Relaxed structures: AgAlTe2

In AgAlTe2, one Al atom in 8 was replaced by V, Mo or Bi. All runs used one cell of 32 atoms, in which the atoms and the lattice relaxed.

V substituting for Al in AgAlTe2 (I-42d), 1 in 8, spin-polarized, relaxed in HSE06:
{"group": "I-4", "cell": {"a": 9.024, "c": 24.275}, "sites": [["Ag", "4e", 0, 0, 0.2515], ["Ag", "4f", 0, 0.5, 0.5004], ["Ag", "8g", 0.2488, 0.2504, 0.6248], ["Al", "2a", 0, 0, 0], ["Al", "2c", 0, 0.5, 0.25], ["Al", "2d", 0, 0.5, 0.75], ["Al", "8g", 0.2475, 0.2484, 0.8743], ["Te", "8g", 0.0101, 0.2604, 0.8117], ["Te", "8g", 0.0112, 0.7618, 0.0624], ["Te", "8g", 0.0124, 0.2629, 0.3129], ["Te", "8g", 0.0147, 0.7606, 0.5632], ["V", "2b", 0, 0, 0.5]]}

V substituting for Al in AgAlTe2 (I-42d), 1 in 8, spin-polarized, relaxed in PBEsol:
{"group": "I-4", "cell": {"a": 8.872, "c": 24.241}, "sites": [["Ag", "4e", 0, 0, 0.2513], ["Ag", "4f", 0, 0.5, 0.5013], ["Ag", "8g", 0.2481, 0.2509, 0.6245], ["Al", "2a", 0, 0, 0], ["Al", "2c", 0, 0.5, 0.25], ["Al", "2d", 0, 0.5, 0.75], ["Al", "8g", 0.2481, 0.2493, 0.8747], ["Te", "8g", 0.0062, 0.2566, 0.812], ["Te", "8g", 0.0073, 0.7571, 0.0622], ["Te", "8g", 0.0078, 0.2586, 0.313], ["Te", "8g", 0.0102, 0.7601, 0.5622], ["V", "2b", 0, 0, 0.5]]}

V substituting for Al in AgAlTe2 (I-42d), 1 in 8, spin-polarized, relaxed in r2SCAN:
{"group": "I-4", "cell": {"a": 9.007, "c": 24.269}, "sites": [["Ag", "4e", 0, 0, 0.2517], ["Ag", "4f", 0, 0.5, 0.5009], ["Ag", "8g", 0.2483, 0.2507, 0.6247], ["Al", "2a", 0, 0, 0], ["Al", "2c", 0, 0.5, 0.25], ["Al", "2d", 0, 0.5, 0.75], ["Al", "8g", 0.2475, 0.2486, 0.8744], ["Te", "8g", 0.0091, 0.2593, 0.8117], ["Te", "8g", 0.0102, 0.7606, 0.0624], ["Te", "8g", 0.0113, 0.262, 0.313], ["Te", "8g", 0.0135, 0.7603, 0.563], ["V", "2b", 0, 0, 0.5]]}

V substituting for Al in AgAlTe2 (I-42d), 1 in 8, spin-polarized, relaxed in r2SCAN+rVV10:
{"group": "I-4", "cell": {"a": 8.957, "c": 24.142}, "sites": [["Ag", "4e", 0, 0, 0.2518], ["Ag", "4f", 0, 0.5, 0.5009], ["Ag", "8g", 0.2479, 0.2508, 0.6246], ["Al", "2a", 0, 0, 0], ["Al", "2c", 0, 0.5, 0.25], ["Al", "2d", 0, 0.5, 0.75], ["Al", "8g", 0.2474, 0.2484, 0.8744], ["Te", "8g", 0.0084, 0.2586, 0.8117], ["Te", "8g", 0.0094, 0.76, 0.0624], ["Te", "8g", 0.0106, 0.2615, 0.3131], ["Te", "8g", 0.0132, 0.7598, 0.5629], ["V", "2b", 0, 0, 0.5]]}

V substituting for Al in AgAlTe2 (I-42d), 1 in 8, spin-polarized, relaxed in HISS:
{"group": "I-4", "cell": {"a": 8.999, "c": 24.203}, "sites": [["Ag", "4e", 0, 0, 0.2516], ["Ag", "4f", 0, 0.5, 0.5001], ["Ag", "8g", 0.2492, 0.2504, 0.625], ["Al", "2a", 0, 0, 0], ["Al", "2c", 0, 0.5, 0.25], ["Al", "2d", 0, 0.5, 0.75], ["Al", "8g", 0.2474, 0.2481, 0.8743], ["Te", "8g", 0.0107, 0.2609, 0.8116], ["Te", "8g", 0.0118, 0.7626, 0.0625], ["Te", "8g", 0.013, 0.2636, 0.3129], ["Te", "8g", 0.0151, 0.7601, 0.5635], ["V", "2b", 0, 0, 0.5]]}

Mo substituting for Al in AgAlTe2 (I-42d), 1 in 8, spin-polarized, relaxed in HSE06:
{"group": "I-4", "cell": {"a": 9.021, "c": 24.294}, "sites": [["Ag", "4e", 0, 0, 0.2517], ["Ag", "4f", 0, 0.5, 0.0002], ["Ag", "8g", 0.2479, 0.25, 0.6249], ["Al", "2a", 0, 0, 0], ["Al", "2c", 0, 0.5, 0.25], ["Al", "2d", 0, 0.5, 0.75], ["Al", "8g", 0.2471, 0.248, 0.8743], ["Mo", "2b", 0, 0, 0.5], ["Te", "8g", 0.0095, 0.2603, 0.8117], ["Te", "8g", 0.0106, 0.762, 0.0625], ["Te", "8g", 0.0126, 0.2631, 0.3129], ["Te", "8g", 0.0144, 0.7615, 0.5628]]}

Mo substituting for Al in AgAlTe2 (I-42d), 1 in 8, spin-polarized, relaxed in PBEsol:
{"group": "I-4", "cell": {"a": 8.874, "c": 24.271}, "sites": [["Ag", "4e", 0, 0, 0.2518], ["Ag", "4f", 0, 0.5, 0.5006], ["Ag", "8g", 0.2482, 0.25, 0.6247], ["Al", "2a", 0, 0, 0], ["Al", "2c", 0, 0.5, 0.25], ["Al", "2d", 0, 0.5, 0.75], ["Al", "8g", 0.2467, 0.2492, 0.8746], ["Mo", "2b", 0, 0, 0.5], ["Te", "8g", 0.0048, 0.2563, 0.8117], ["Te", "8g", 0.0071, 0.7575, 0.0623], ["Te", "8g", 0.0086, 0.259, 0.3131], ["Te", "8g", 0.0091, 0.7602, 0.5618]]}

Mo substituting for Al in AgAlTe2 (I-42d), 1 in 8, spin-polarized, relaxed in r2SCAN:
{"group": "I-4", "cell": {"a": 9.004, "c": 24.299}, "sites": [["Ag", "4e", 0, 0, 0.252], ["Ag", "4f", 0, 0.5, 0.5002], ["Ag", "8g", 0.2473, 0.25, 0.6248], ["Al", "2a", 0, 0, 0], ["Al", "2c", 0, 0.5, 0.25], ["Al", "2d", 0, 0.5, 0.75], ["Al", "8g", 0.2466, 0.248, 0.8744], ["Mo", "2b", 0, 0, 0.5], ["Te", "8g", 0.008, 0.2592, 0.8116], ["Te", "8g", 0.0095, 0.7609, 0.0624], ["Te", "8g", 0.0118, 0.2623, 0.313], ["Te", "8g", 0.0132, 0.7609, 0.5625]]}

Mo substituting for Al in AgAlTe2 (I-42d), 1 in 8, spin-polarized, relaxed in r2SCAN+rVV10:
{"group": "I-4", "cell": {"a": 8.954, "c": 24.172}, "sites": [["Ag", "4e", 0, 0, 0.2523], ["Ag", "4f", 0, 0.5, 0.5002], ["Ag", "8g", 0.247, 0.25, 0.6246], ["Al", "2a", 0, 0, 0], ["Al", "2c", 0, 0.5, 0.25], ["Al", "2d", 0, 0.5, 0.75], ["Al", "8g", 0.2463, 0.2478, 0.8743], ["Mo", "2b", 0, 0, 0.5], ["Te", "8g", 0.007, 0.2583, 0.8115], ["Te", "8g", 0.0088, 0.7602, 0.0624], ["Te", "8g", 0.0112, 0.2619, 0.3131], ["Te", "8g", 0.013, 0.7601, 0.5625]]}

Mo substituting for Al in AgAlTe2 (I-42d), 1 in 8, spin-polarized, relaxed in HISS:
{"group": "I-4", "cell": {"a": 8.996, "c": 24.231}, "sites": [["Ag", "4e", 0, 0, 0.2519], ["Ag", "4f", 0, 0.5, 0.0003], ["Ag", "8g", 0.2485, 0.2503, 0.6251], ["Al", "2a", 0, 0, 0], ["Al", "2c", 0, 0.5, 0.25], ["Al", "2d", 0, 0.5, 0.75], ["Al", "8g", 0.2469, 0.2476, 0.8742], ["Mo", "2b", 0, 0, 0.5], ["Te", "8g", 0.0102, 0.2606, 0.8115], ["Te", "8g", 0.0112, 0.7627, 0.0625], ["Te", "8g", 0.0132, 0.2639, 0.3129], ["Te", "8g", 0.015, 0.7605, 0.5634]]}

Bi substituting for Al in AgAlTe2 (I-42d), 1 in 8, relaxed in HSE06:
{"group": "I-4", "cell": {"a": 9.08, "c": 24.62}, "sites": [["Ag", "4e", 0, 0, 0.2572], ["Ag", "4f", 0, 0.5, 0.0022], ["Ag", "8g", 0.2397, 0.2464, 0.1281], ["Al", "2a", 0, 0, 0], ["Al", "2c", 0, 0.5, 0.25], ["Al", "2d", 0, 0.5, 0.75], ["Al", "8g", 0.2405, 0.2456, 0.8717], ["Bi", "2b", 0, 0, 0.5], ["Te", "8g", 0.0093, 0.2548, 0.8075], ["Te", "8g", 0.0107, 0.7348, 0.5722], ["Te", "8g", 0.0144, 0.7636, 0.0626], ["Te", "8g", 0.0147, 0.2671, 0.314]]}

Bi substituting for Al in AgAlTe2 (I-42d), 1 in 8, relaxed in PBEsol:
{"group": "I-4", "cell": {"a": 8.935, "c": 24.591}, "sites": [["Ag", "4e", 0, 0, 0.2574], ["Ag", "4f", 0, 0.5, 0.0023], ["Ag", "8g", 0.2387, 0.2445, 0.128], ["Al", "2a", 0, 0, 0], ["Al", "2c", 0, 0.5, 0.25], ["Al", "2d", 0, 0.5, 0.75], ["Al", "8g", 0.2416, 0.2462, 0.872], ["Bi", "2b", 0, 0, 0.5], ["Te", "8g", 0.0057, 0.7306, 0.5721], ["Te", "8g", 0.0068, 0.2504, 0.8075], ["Te", "8g", 0.0093, 0.2634, 0.3143], ["Te", "8g", 0.0107, 0.7593, 0.0625]]}

Bi substituting for Al in AgAlTe2 (I-42d), 1 in 8, relaxed in r2SCAN:
{"group": "I-4", "cell": {"a": 9.066, "c": 24.618}, "sites": [["Ag", "4e", 0, 0, 0.2578], ["Ag", "4f", 0, 0.5, 0.0023], ["Ag", "8g", 0.2391, 0.2456, 0.1282], ["Al", "2a", 0, 0, 0], ["Al", "2c", 0, 0.5, 0.25], ["Al", "2d", 0, 0.5, 0.75], ["Al", "8g", 0.2406, 0.2457, 0.8718], ["Bi", "2b", 0, 0, 0.5], ["Te", "8g", 0.0088, 0.2533, 0.8073], ["Te", "8g", 0.0094, 0.7334, 0.5724], ["Te", "8g", 0.0134, 0.2665, 0.3142], ["Te", "8g", 0.0136, 0.7626, 0.0625]]}

Bi substituting for Al in AgAlTe2 (I-42d), 1 in 8, relaxed in r2SCAN+rVV10:
{"group": "I-4", "cell": {"a": 9.013, "c": 24.485}, "sites": [["Ag", "4e", 0, 0, 0.2585], ["Ag", "4f", 0, 0.5, 0.0027], ["Ag", "8g", 0.2385, 0.245, 0.1282], ["Al", "2a", 0, 0, 0], ["Al", "2c", 0, 0.5, 0.25], ["Al", "2d", 0, 0.5, 0.75], ["Al", "8g", 0.2404, 0.2459, 0.8718], ["Bi", "2b", 0, 0, 0.5], ["Te", "8g", 0.0082, 0.7324, 0.5724], ["Te", "8g", 0.0084, 0.2522, 0.8071], ["Te", "8g", 0.0125, 0.2663, 0.3144], ["Te", "8g", 0.0133, 0.7621, 0.0625]]}

Bi substituting for Al in AgAlTe2 (I-42d), 1 in 8, relaxed in HISS:
{"group": "I-4", "cell": {"a": 9.051, "c": 24.541}, "sites": [["Ag", "4e", 0, 0, 0.2572], ["Ag", "4f", 0, 0.5, 0.0026], ["Ag", "8g", 0.2403, 0.2467, 0.1281], ["Al", "2a", 0, 0, 0], ["Al", "2c", 0, 0.5, 0.25], ["Al", "2d", 0, 0.5, 0.75], ["Al", "8g", 0.2404, 0.2453, 0.8717], ["Bi", "2b", 0, 0, 0.5], ["Te", "8g", 0.0097, 0.2553, 0.8075], ["Te", "8g", 0.0116, 0.7352, 0.572], ["Te", "8g", 0.0146, 0.7643, 0.0627], ["Te", "8g", 0.0154, 0.2677, 0.3139]]}
